Relaxed structures: Be2YNbSi2

One point defect at a time was put into Be2YNbSi2: Be vacancy; Be-on-Si antisite; Y vacancy. The perfect cell has 24 atoms. Its lattice was held, and the atoms relaxed.

Be2YNbSi2 (P-3m1), relaxed in PBE:
{"group": "P-3m1", "cell": {"a": 3.739, "c": 7.423}, "sites": [["Be", "2d", "1/3", "2/3", 0.2846], ["Nb", "1b", 0, 0, 0.5], ["Si", "2d", "1/3", "2/3", 0.7317], ["Y", "1a", 0, 0, 0]]}

A neutral Be vacancy in Be2YNbSi2 (P-3m1), 24-atom cell, relaxed in PBE:
{"group": "P3m1", "cell": {"a": 7.477, "c": 7.423}, "sites": [["Be", "1a", 0, 0, 0.7166], ["Be", "3d", 0.0005, 0.5003, 0.7095], ["Be", "3d", 0.3373, 0.1686, 0.2848], ["Nb", "1c", "2/3", "1/3", 0.4961], ["Nb", "3d", 0.1631, 0.3261, 0.5013], ["Si", "1a", 0, 0, 0.2671], ["Si", "1b", "1/3", "2/3", 0.7294], ["Si", "3d", 0.02, 0.51, 0.2757], ["Si", "3d", 0.3351, 0.1676, 0.7311], ["Y", "1c", "2/3", "1/3", 0.0059], ["Y", "3d", 0.165, 0.3299, 0.9979]]}

A neutral Be-on-Si antisite in Be2YNbSi2 (P-3m1), 24-atom cell, relaxed in PBE:
{"group": "P3m1", "cell": {"a": 7.477, "c": 7.423}, "sites": [["Be", "1b", "1/3", "2/3", 0.7154], ["Be", "1c", "2/3", "1/3", 0.289], ["Be", "1c", "2/3", "1/3", 0.7106], ["Be", "3d", 0.1664, 0.3329, 0.2876], ["Be", "3d", 0.3438, 0.1719, 0.714], ["Nb", "1a", 0, 0, 0.5011], ["Nb", "3d", 0.5008, 0.0016, 0.5015], ["Si", "1b", "1/3", "2/3", 0.2703], ["Si", "3d", 0.1657, 0.3314, 0.7311], ["Si", "3d", 0.3338, 0.1669, 0.2703], ["Y", "1a", 0, 0, 0.0013], ["Y", "3d", 0.5004, 0.0008, 0.9996]]}

A neutral Y vacancy in Be2YNbSi2 (P-3m1), 24-atom cell, relaxed in PBE:
{"group": "P-3m1", "cell": {"a": 7.477, "c": 7.423}, "sites": [["Be", "2d", "1/3", "2/3", 0.7131], ["Be", "6i", 0.1676, 0.3351, 0.2909], ["Nb", "1b", 0, 0, 0.5], ["Nb", "3f", 0, 0.5, 0.5], ["Si", "2d", "1/3", "2/3", 0.2645], ["Si", "6i", 0.1647, 0.3295, 0.7349], ["Y", "3e", 0, 0.5, 0]]}
